Monoclinic Cs2LiFe3F12 from first principles

The starting structure is that of Cs2LiCr3F12 (R-3m), with Cr replaced by Fe.

Method
VASP relaxed the atoms and the lattice in PBE+U, with PBE PAW potentials (Li_sv, F, Fe_pv, Cs_sv), a 520 eV cutoff, Gaussian smearing of 0.05 eV, U = 5.3 eV on Fe d and 4×4×4 k-points along the computed cell's own vectors. r2SCAN was run once at that geometry, with no U, from the same starting spins. The spins are collinear and spin–orbit coupling is left out, so no moment has an orbital part. An atom's moment is the part within a sphere round it, so the atoms' moments needn't add up to the cell's. In a test, such moments on V to Ni lay typically 0.2 to 0.4 μB from measured ordered moments. In a test, a search of spin orders like the one below ended with antiparallel spins for three in four known antiferromagnets, and with parallel ones for seven in eight ferromagnets.

Computing times, on virtual CPUs of a shared Intel Xeon server
Method | k-points | Work | Runs | Total CPU time
PBE+U (VASP) | 4×4×4 | 1 cell of 18 atoms, relaxed | 5 | 2 h
r2SCAN (VASP) | 4×4×4 | 1 cell of 18 atoms, fixed geometry | 1 | 94 min
A total includes any relaxation, mostly from another method's geometry, and further runs for band edges, spin states, other properties or references, whose cells and meshes can differ.

The relaxed crystal lies within 0.1 Å of the higher symmetry R-3m. In a test of crystals so near a higher symmetry, about one in twenty had stopped over 1 meV per atom short of its minimum. The PBE+U formation energy is against the pure elements, each relaxed by the same method but with no U on Fe. It includes the fitted corrections of Wang et al. (2021) that the Materials Project uses: −0.462 eV for each F and −2.256 eV for each Fe. In a test on known compounds, such values lay typically 0.05 eV per atom from measured enthalpies, and over 0.18 in one case of ten. It doesn't show whether the crystal is stable against other compounds.

Results
Net spin moment of the 18-atom cell: PBE+U gives 5.00 μB, r2SCAN gives 5.00 μB
Formation energy: PBE+U gives −2.870 eV/atom
Volume: PBE+U gives 16.24 Å³ per atom

In PBE+U the state given has antiparallel spins that don't cancel, and a gap at the computed k-points. Its spins started with sizes of 5 μB on Fe. The crystal was first relaxed from a start with parallel spins, and one other pattern of signs was then tried at that geometry. That lay 35 meV per atom of Fe below the first state, so it was relaxed in its turn and is the one given. The first had parallel spins, with a net moment of 15.00 μB for this cell. An order that wasn't tried may lie lower. The relaxation kept the symmetry of the atoms and their starting spins. Any distortions of under 0.02 Å were then averaged out. The crystal started in the space group R-3m and ended in C2/m. That change may belong to this one state at 0 K, and need not be seen in a sample.

Structure
The crystal is monoclinic, C2/m (No. 12), with a = 12.780 Å, b = 7.492 Å, c = 7.406 Å, β = 124.5°. These and the sites are of the conventional cell, and the computed one has 18 atoms.

Element | Site | Position | Spin moment in PBE+U (μB) | Spin moment in r2SCAN (μB)
Li | 2a | 0, 0, 0 | 0.00 | 0.00
F | 8j | 0.3765, 0.3091, 0.3143 | 0.00 | 0.00
F | 8j | 0.1319, 0.1996, 0.0701 | 0.11 | 0.14
F | 4i | 0.0694, 0, 0.3324 | −0.11 | −0.14
F | 4i | 0.3167, 0, 0.0691 | 0.12 | 0.15
Fe | 4e | 1/4, 1/4, 0 | 4.42 | 4.28
Fe | 2c | 0, 0, 1/2 | −4.40 | −4.25
Cs | 4i | 0.3681, 0, 0.6310 | 0.00 | 0.00